Computed properties of Fe2NiGa (F-43m)

The starting structure is a calculated one from the Open Quantum Materials Database.

Method
PBEsol: plane-wave DFT (VASP), gave the structure
PET-OMat-S: machine-learned potential, relaxed for itself

Computing times, on virtual CPUs of a shared Intel Xeon server
Method | k-points | One run
PBEsol (VASP) | 11×11×11 | not given
MS-PBEl (VASP) | 11×11×11 | not given
TPSS (VASP) | 11×11×11 | not given
RPA@PBEsol (VASP) | n/a | not given
PET-OMat-S | n/a | under 1 s on 1 CPU
PBEsol+DMFT (w2dynamics) | 14×14×14 | 11 min on 8 CPUs
One run is the wall time to compute the 4-atom cell from scratch, at fixed geometry with those k-points, plus any analysis of its bands, orbitals and charges, which differs between methods. The RPA's time for a cell covers about twenty starts of its program, on the primitive cell and several k-meshes, which count as one run. DMFT's k-points and times are for primitive cells, which can have fewer atoms, and one run covers its bands and all the iterations of its loop.

The orbital moments come from the runs for the magnetic anisotropy, which add spin-orbit coupling to each method's collinear density on a finer k-mesh than the one listed (in the first method, 14×14×14), with the spins along a cube axis. The element is Fe. Such a moment is a mean over its atoms, is positive along an atom's spin, and counts only what lies near the atom, in a way that differs between programs. In tests, PBEsol's were about right for Ni, but 25 to 40% below the measured ones for Fe and Co. The spins were started parallel, and another order may lie lower.

Properties
Formation energy (eV/atom): PBEsol gives −0.193, PET-OMat-S gives −0.168
Spin moment per atom (μB): PBEsol gives 1.19
Volume per atom (Å³): PBEsol gives 11.37, PET-OMat-S gives 11.85
Orbital moment of the most magnetic element (μB): PBEsol gives 0.042

It has no band gap in PBEsol, and the states at the Fermi level are mainly Fe d and Ni d. Dynamical mean-field theory (PBEsol+DMFT in w2dynamics; U = 6.6 eV and J = 0.82 eV on Fe d; U = 8.5 eV and J = 0.93 eV on Ni d) describes the paramagnet at 600 K. Such results depend on U and J. The paramagnet is a bad metal, in which d electrons of Fe scatter too strongly to form quasiparticles, so it has no mass enhancement. It has unscreened d moments of up to 2.4 μB.

Experiment
The measured lattice constant a is 5.776 Å (Zhang et al., 2013; one of 2 reports), while PBEsol gives 5.666 Å. The measured volume per atom is 12.17 Å³ at 298 K (Nejadsattari et al., 2015), while PBEsol gives 11.37 Å³. The measured saturation moment per atom is 1.222 μB (Zhang et al., 2013; it includes the orbital moment), while PBEsol gives 1.19 μB.

Stability
At 0 K, PET-OMat-S finds no imaginary vibration in a supercell of 32 atoms. The RPA's numerical error is about 5 meV per atom in a crystal with a clear gap and 15 in one without (40 in a magnetic metal), or at times three times that, so it doesn't resolve smaller differences. Its formation energies count from magnetic elements whose own energies can be 0.1 to 0.2 eV per atom off. In RPA@PBEsol (VASP), at the PBEsol geometry and so with some strain energy, this crystal's formation energy from the elements is −0.203 eV/atom.

Structure
{"space_group": "F-43m (No. 216)", "abc_angstrom": [5.666, 5.666, 5.666], "angles": [90, 90, 90], "sites": [["Fe", "4a", 0, 0, 0], ["Fe", "4c", 0.25, 0.25, 0.25], ["Ni", "4b", 0, 0, 0.5], ["Ga", "4d", 0.25, 0.25, 0.75]]}